Crystal record: Na4GaI5 (I4/m)

This crystal was derived from Rb4GaI5 (I4) by replacing Rb by Na.

Method
We optimised the atoms and lattice with plane-wave r2SCAN in our DFT code, keeping the symmetry. We then ran the hybrid HSE06 (our DFT code) and the hybrid RS-DDH+SOC (our DFT code) on the result. For comparison we relaxed it with PBEsol (our DFT code).

Computing times, on virtual CPUs of a shared Intel Xeon server
Method | k-points | One run
r2SCAN (our DFT code) | 4×4×4 | 60 s on 1 CPU
PBEsol (our DFT code) | 4×4×4 | 32 s on 1 CPU
SCAN (VASP) | 4×4×4 | not given
HSE06 (our DFT code) | 3×3×3 | 58 s on 2 CPUs
RS-DDH+SOC (our DFT code) | 2×2×2 | 5.8 min on 2 CPUs
One run is the wall time to compute the 10-atom cell from scratch, at fixed geometry with those k-points, plus any analysis of its bands, orbitals and charges, which differs between methods. One run of RS-DDH+SOC (our DFT code) leaves out the run for its permittivity. Semilocal runs correct the energies, forces and stresses of HSE06 (our DFT code) for a coarse k-mesh, and a single run's time leaves them out.

The formation energy's elemental references include the I2 molecule. RS-DDH is a range-separated dielectric-dependent hybrid on PBE, with a quarter of exact exchange within the Thomas-Fermi range and a share 1/ε∞ beyond it. By the cell's electronic permittivity in r2SCAN, 1/ε∞ is 25.6%. The HSE06 k-mesh is coarse, which can put its gap about 0.05 eV off.

Structure
The crystal is tetragonal (I4/m). Its primitive cell in extended XYZ format, in Å:
10
Lattice="-5.1377 5.1377 3.2512 5.1377 -5.1377 3.2512 5.1377 5.1377 -3.2512" pbc="T T T"
Ga 0 0 3.224
Na 3.083 1.052 -0.027
Na 1.052 7.193 -0.027
Na 2.055 4.085 3.224
Na 4.085 -2.055 3.224
I 0 0 6.476
I 3.13 1.051 3.224
I 6.189 2.008 -0.027
I 2.008 4.087 -0.027
I -1.051 3.13 3.224

Na has 6 I at 3.22 to 3.26 Å; Ga has 6 I at 3.25 to 3.30 Å.

Stability
At 0 K, r2SCAN finds no imaginary vibration at the zone centre.

Properties
Band gap (eV): r2SCAN gives 2.98, HSE06 gives 3.35, PBEsol gives 2.51, RS-DDH+SOC gives 4.08
Formation energy (eV/atom): r2SCAN gives −1.359, PBEsol gives −1.221
Volume per atom (Å³): r2SCAN gives 34.33, PBEsol gives 33.06
Mean static permittivity: r2SCAN gives 13.4, PBEsol gives 11.1
Bulk modulus (GPa): PBEsol gives 18
Harmonic-mean electron mass (m_e): r2SCAN gives 0.367, HSE06 gives 0.359, PBEsol gives 0.351
Harmonic-mean hole mass (m_e): r2SCAN gives 0.56, HSE06 gives 0.54, PBEsol gives 0.52

In r2SCAN the valence edge is mainly I p and Ga s; the conduction edge is mainly Ga p.